Monoclinic Ag2ZnGeS4 from first principles

This crystal was modelled from Ag2ZnSiS4 (Pc) by replacing Si by Ge.

How was it computed?
We optimised the atoms and lattice with plane-wave r2SCAN in our DFT code, keeping the symmetry. We then ran the hybrid HSE06 (our DFT code) on the result. For comparison we relaxed it with PBEsol (our DFT code).

Computing times, on virtual CPUs of a shared AMD EPYC server
Method | k-points | One run
r2SCAN (our DFT code) | 5×4×3 | 3.3 min on 1 CPU
PBEsol (our DFT code) | 5×4×3 | 93 s on 1 CPU
DD-PBE0 (VASP) | 3×2×2 | not given
HSE06 (our DFT code) | 3×3×2 | 99 s on 2 CPUs
One run is the wall time to compute the 16-atom cell from scratch, at fixed geometry with those k-points, plus any analysis of its bands, orbitals and charges, which differs between methods. One run of DD-PBE0 (VASP) leaves out the run for its permittivity. Semilocal runs correct the energies, forces and stresses of HSE06 (our DFT code) for a coarse k-mesh, and a single run's time leaves them out.

The formation energy's elemental references include the S8 molecule. The HSE06 k-mesh is coarse, which can put its gap about 0.05 eV off.

Where are the atoms?
data_Ag2ZnGeS4
_symmetry_space_group_name_H-M 'Pc'
_symmetry_Int_Tables_number 7
_cell_length_a 6.482
_cell_length_b 6.646
_cell_length_c 10.278
_cell_angle_alpha 90
_cell_angle_beta 128.9
_cell_angle_gamma 90
loop_
_atom_site_label
_atom_site_fract_x
_atom_site_fract_y
_atom_site_fract_z
Ge1 0.5017 0.1812 0.5039
S1 0.8588 0.195 0.5172
S2 0.5937 0.6833 0.2331
S3 0.3858 0.1388 0.9928
S4 0.1716 0.3443 0.2735
Zn1 0.2564 0.6841 0.2572
Ag1 0.0024 0.1567 0.0011
Ag2 0.7643 0.3265 0.2534

What does the calculation predict?
Property | Method and value
Band gap (eV) | r2SCAN gives 1.58, HSE06 gives 2.29, PBEsol gives 0.97
Formation energy (eV/atom) | r2SCAN gives −0.504, PBEsol gives −0.402
Volume per atom (Å³) | r2SCAN gives 21.54, PBEsol gives 20.88
Mean static permittivity | r2SCAN gives 9.0
Bulk modulus (GPa) | PBEsol gives 69
Harmonic-mean electron mass (m_e) | r2SCAN gives 0.188, HSE06 gives 0.202, PBEsol gives 0.137

In r2SCAN the gap is direct; the valence edge is mainly S p and Ag d.

What is known of its stability?
At 0 K, r2SCAN finds no imaginary vibration at the zone centre.